Relaxed structures: Hf3TiO8

In Hf3TiO8, every Ti atom was replaced by Si, Zr or Sn. Each began in the structure of Hf3TiO8, and the atoms and the lattice relaxed within its symmetry.

Hf3SiO8 (I-42m), relaxed in PBEsol (VASP):
{"group": "I-42m", "cell": {"a": 4.912, "c": 10.312}, "sites": [["Hf", "2b", 0, 0, 0.5], ["Hf", "4d", 0, 0.5, 0.25], ["O", "8i", 0.1914, 0.1914, 0.3398], ["O", "8i", 0.2046, 0.2046, 0.0855], ["Si", "2a", 0, 0, 0]]}

Hf3SnO8 (Fmm2), relaxed in PBEsol (VASP):
{"group": "Fmm2", "cell": {"a": 7.123, "b": 7.138, "c": 10.386}, "sites": [["Hf", "4a", 0, 0, 0.5003], ["Hf", "8b", 0.25, 0.25, 0.25], ["O", "8c", 0, 0.22, 0.6543], ["O", "8c", 0, 0.2391, 0.9013], ["O", "8d", 0.2216, 0, 0.3459], ["O", "8d", 0.2378, 0, 0.0988], ["Sn", "4a", 0, 0, 0.999]]}

Hf3SiO8 (Fmm2), held on the lattice of Hf3TiO8, relaxed in PBEsol (VASP):
{"group": "Fmm2", "cell": {"a": 7.049, "b": 7.049, "c": 10.294}, "sites": [["Hf", "4a", 0, 0, 0.5], ["Hf", "8b", 0.25, 0.25, 0.25], ["O", "8c", 0, 0.1902, 0.6611], ["O", "8c", 0, 0.2037, 0.9149], ["O", "8d", 0.1902, 0, 0.3389], ["O", "8d", 0.2037, 0, 0.0851], ["Si", "4a", 0, 0, 0]]}
